Computed properties of CaAu2GaAl (P4/nmm)

The starting structure is a calculated one from the Open Quantum Materials Database.

Structure relaxed by r2SCAN in our DFT code. Relaxed separately: PBEsol (our DFT code) and the machine-learned potential MACE-MPA-0.

Computing times, on virtual CPUs of a shared AMD EPYC server
Method | k-points | One run
r2SCAN (our DFT code) | 7×7×3 | 37 s on 1 CPU
r2SCAN (VASP) | 7×7×3 | not given
PBEsol (our DFT code) | 7×7×3 | 23 s on 1 CPU
r2SCAN+SOC (our DFT code) | 7×7×3 | 88 s on 2 CPUs
HSE06 (our DFT code) | 7×7×3 | 36 s on 6 CPUs
MACE-MPA-0 | n/a | under 1 s on 1 CPU
One run is the wall time to compute the 10-atom cell from scratch, at fixed geometry with those k-points, plus any analysis of its bands, orbitals and charges, which differs between methods.

The density of states is a broadened average over interpolated bands, and can be 20% or more from the value at the Fermi level itself.

{"space_group": "P4/nmm (No. 129, origin choice 1)", "abc_angstrom": [4.347, 4.347, 10.674], "angles": [90, 90, 90], "sites": [["Al", "2b", 0, 0, 0.5], ["Ca", "2c", 0.5, 0, 0.2449], ["Ga", "2c", 0, 0.5, 0.1334], ["Au", "2a", 0, 0, 0], ["Au", "2c", 0, 0.5, 0.3699]]}

Formation energy (eV/atom): r2SCAN gives −0.663, PBEsol gives −0.630, MACE-MPA-0 gives −0.614
Volume per atom (Å³): r2SCAN gives 20.17, PBEsol gives 19.84, MACE-MPA-0 gives 20.72
Bulk modulus (GPa): PBEsol gives 89, MACE-MPA-0 gives 69
Density of states at E_F (states/eV per atom): r2SCAN gives 0.40, PBEsol gives 0.43
Shear modulus (GPa): PBEsol gives 21, MACE-MPA-0 gives 18
Debye temperature from elasticity (K): PBEsol gives 191, MACE-MPA-0 gives 178
Highest phonon at Γ (cm⁻¹): PBEsol gives 287, MACE-MPA-0 gives 264

It has no band gap in r2SCAN. It has none in HSE06 either.

At 0 K, PBEsol finds no imaginary vibration at the zone centre.